Relaxed structures: LiScAuAl

In LiScAuAl, every Al atom was replaced by Ga, In or Tl. Each began in the structure of LiScAuAl, and the atoms and the lattice relaxed within its symmetry.

LiScAuAl (F-43m), relaxed in MS2 (GPAW):
{"group": "F-43m", "cell": {"a": 6.398}, "sites": [["Al", "4d", 0.25, 0.25, 0.75], ["Au", "4b", 0, 0, 0.5], ["Li", "4a", 0, 0, 0], ["Sc", "4c", 0.25, 0.25, 0.25]]}

LiScAuAl (F-43m), relaxed in AM05 (SIESTA):
{"group": "F-43m", "cell": {"a": 6.371}, "sites": [["Al", "4d", 0.25, 0.25, 0.75], ["Au", "4b", 0, 0, 0.5], ["Li", "4a", 0, 0, 0], ["Sc", "4c", 0.25, 0.25, 0.25]]}

LiScAuGa (F-43m), relaxed in MS2 (GPAW):
{"group": "F-43m", "cell": {"a": 6.367}, "sites": [["Au", "4b", 0, 0, 0.5], ["Ga", "4d", 0.25, 0.25, 0.75], ["Li", "4a", 0, 0, 0], ["Sc", "4c", 0.25, 0.25, 0.25]]}

LiScAuGa (F-43m), relaxed in AM05 (SIESTA):
{"group": "F-43m", "cell": {"a": 6.344}, "sites": [["Au", "4b", 0, 0, 0.5], ["Ga", "4d", 0.25, 0.25, 0.75], ["Li", "4a", 0, 0, 0], ["Sc", "4c", 0.25, 0.25, 0.25]]}

LiScAuIn (F-43m), relaxed in MS2 (GPAW):
{"group": "F-43m", "cell": {"a": 6.573}, "sites": [["Au", "4b", 0, 0, 0.5], ["In", "4d", 0.25, 0.25, 0.75], ["Li", "4a", 0, 0, 0], ["Sc", "4c", 0.25, 0.25, 0.25]]}

LiScAuIn (F-43m), relaxed in AM05 (SIESTA):
{"group": "F-43m", "cell": {"a": 6.564}, "sites": [["Au", "4b", 0, 0, 0.5], ["In", "4d", 0.25, 0.25, 0.75], ["Li", "4a", 0, 0, 0], ["Sc", "4c", 0.25, 0.25, 0.25]]}

LiScAuTl (F-43m), relaxed in MS2 (GPAW):
{"group": "F-43m", "cell": {"a": 6.62}, "sites": [["Au", "4b", 0, 0, 0.5], ["Li", "4a", 0, 0, 0], ["Sc", "4c", 0.25, 0.25, 0.25], ["Tl", "4d", 0.25, 0.25, 0.75]]}

LiScAuTl (F-43m), relaxed in AM05 (SIESTA):
{"group": "F-43m", "cell": {"a": 6.625}, "sites": [["Au", "4b", 0, 0, 0.5], ["Li", "4a", 0, 0, 0], ["Sc", "4c", 0.25, 0.25, 0.25], ["Tl", "4d", 0.25, 0.25, 0.75]]}

LiScAuGa (F-43m), held on the lattice of LiScAuAl, relaxed in r2SCAN (VASP):
{"group": "F-43m", "cell": {"a": 6.401}, "sites": [["Au", "4b", 0, 0, 0.5], ["Ga", "4d", 0.25, 0.25, 0.75], ["Li", "4a", 0, 0, 0], ["Sc", "4c", 0.25, 0.25, 0.25]]}

LiScAuGa (F-43m), held on the lattice of LiScAuAl, relaxed in PBEsol (Quantum ESPRESSO):
{"group": "F-43m", "cell": {"a": 6.363}, "sites": [["Au", "4b", 0, 0, 0.5], ["Ga", "4d", 0.25, 0.25, 0.75], ["Li", "4a", 0, 0, 0], ["Sc", "4c", 0.25, 0.25, 0.25]]}

LiScAuGa (F-43m), held on the lattice of LiScAuAl, relaxed in LDA (GPAW):
{"group": "F-43m", "cell": {"a": 6.306}, "sites": [["Au", "4b", 0, 0, 0.5], ["Ga", "4d", 0.25, 0.25, 0.75], ["Li", "4a", 0, 0, 0], ["Sc", "4c", 0.25, 0.25, 0.25]]}

LiScAuGa (F-43m), held on the lattice of LiScAuAl, relaxed in MS2 (GPAW):
{"group": "F-43m", "cell": {"a": 6.398}, "sites": [["Au", "4b", 0, 0, 0.5], ["Ga", "4d", 0.25, 0.25, 0.75], ["Li", "4a", 0, 0, 0], ["Sc", "4c", 0.25, 0.25, 0.25]]}

LiScAuGa (F-43m), held on the lattice of LiScAuAl, relaxed in AM05 (SIESTA):
{"group": "F-43m", "cell": {"a": 6.371}, "sites": [["Au", "4b", 0, 0, 0.5], ["Ga", "4d", 0.25, 0.25, 0.75], ["Li", "4a", 0, 0, 0], ["Sc", "4c", 0.25, 0.25, 0.25]]}
